Relaxed structures: La5N4Sb

Biaxial strain was applied to La5N4Sb in the (010) plane. Positive strain is tensile. Indices refer to the conventional cell of the ordered crystal (C2/m). The atoms and the rest of the lattice relaxed, so that the only stress is the imposed one.

La5N4Sb (C2/m), -0.5% biaxial strain in the (010) plane, relaxed in PBEsol (VASP):
{"group": "C2/m", "cell": {"a": 12.244, "b": 3.695, "c": 10.822, "beta": 116.99}, "sites": [["La", "2c", 0, 0, 0.5], ["La", "4i", 0.1056, 0.5, 0.823], ["La", "4i", 0.2054, 0, 0.3354], ["N", "4i", 0.1041, 0.5, 0.4063], ["N", "4i", 0.1681, 0, 0.7301], ["Sb", "2a", 0, 0, 0]]}

La5N4Sb (C2/m), -1% biaxial strain in the (010) plane, relaxed in PBEsol (VASP):
{"group": "C2/m", "cell": {"a": 12.183, "b": 3.71, "c": 10.768, "beta": 116.99}, "sites": [["La", "2c", 0, 0, 0.5], ["La", "4i", 0.1066, 0.5, 0.8251], ["La", "4i", 0.2054, 0, 0.3352], ["N", "4i", 0.1049, 0.5, 0.4074], ["N", "4i", 0.1681, 0, 0.7314], ["Sb", "2a", 0, 0, 0]]}

La5N4Sb (C2/m), -1.5% biaxial strain in the (010) plane, relaxed in PBEsol (VASP):
{"group": "C2/m", "cell": {"a": 12.121, "b": 3.725, "c": 10.713, "beta": 116.99}, "sites": [["La", "2c", 0, 0, 0.5], ["La", "4i", 0.1077, 0.5, 0.8271], ["La", "4i", 0.2053, 0, 0.3351], ["N", "4i", 0.1056, 0.5, 0.4083], ["N", "4i", 0.1682, 0, 0.7327], ["Sb", "2a", 0, 0, 0]]}

La5N4Sb (C2/m), -1.5% biaxial strain in the (010) plane, other dimensions held, relaxed in PBEsol (VASP):
{"group": "C2/m", "cell": {"a": 12.121, "b": 3.68, "c": 10.713, "beta": 116.99}, "sites": [["La", "2c", 0, 0, 0.5], ["La", "4i", 0.1085, 0.5, 0.8272], ["La", "4i", 0.2043, 0, 0.334], ["N", "4i", 0.1034, 0.5, 0.4061], ["N", "4i", 0.1698, 0, 0.7321], ["Sb", "2a", 0, 0, 0]]}
